HgMg5Se4Te2 (P3m1)

This crystal was derived from PbCd5Se4Te2 (P3m1; itself made from CdSe by substitution) by replacing Cd by Mg, then replacing Pb by Hg.

Method
Structure relaxed by HSE06 in the program VASP. Relaxed separately: r2SCAN (VASP) and the machine-learned potential PET-OMat-S.

Computing times, on virtual CPUs of a shared Intel Xeon server
Method | k-points | One run
HSE06 (VASP) | 5×5×1 | not given
r2SCAN (VASP) | 7×7×1 | not given
rSCAN (GPAW) | 7×7×1 | 4.9 min on 2 CPUs
DD-RSH-CAM (VASP) | 4×4×1 | not given
PET-OMat-S | n/a | under 1 s on 1 CPU
One run is the wall time to compute the 12-atom cell from scratch, at fixed geometry with those k-points, plus any analysis of its bands, orbitals and charges, which differs between methods. One run of DD-RSH-CAM (VASP) leaves out the run for its permittivity. Semilocal runs correct the energies, forces and stresses of HSE06 (VASP) for a coarse k-mesh, and a single run's time leaves them out.

Spin-orbit coupling is left out of the properties listed below, though the crystal holds Hg and Te.

Structure
Trigonal, P3m1 (No. 156), with a = 4.363 Å, c = 21.174 Å
Se 1c (2/3, 1/3, 0.2832), 1b (1/3, 2/3, 0.1269), 1c (2/3, 1/3, 0.6223), 1c (2/3, 1/3, 0.9705)
Mg 1c (2/3, 1/3, 0.1618), 1b (1/3, 2/3, 0.3177), 1c (2/3, 1/3, 0.5002), 1c (2/3, 1/3, 0.8490), 1b (1/3, 2/3, 0.0055)
Te 1b (1/3, 2/3, 0.4499), 1b (1/3, 2/3, 0.7991)
Hg 1b (1/3, 2/3, 0.6656)

Stability
At 0 K, PET-OMat-S finds no imaginary vibration in a supercell of 48 atoms.

Properties
Method | Band gap (eV) | Formation energy (eV/atom) | Volume per atom (Å³) | Bulk modulus (GPa)
HSE06 | 1.38 | −1.098 | 29.09 | n/a
r2SCAN | 0.96 | −1.119 | 29.09 | n/a
PET-OMat-S | n/a | −0.946 | 29.94 | 40

In HSE06 the gap is direct; the valence edge is mainly Te p; the conduction edge is mainly Hg s and Se s. LDA in the program GPAW disagrees on the band gap, giving 0.50 eV. PBEsol in the program VASP disagrees on the band gap, giving 0.52 eV. mBJ in the program VASP has no result, as it failed a test of convergence.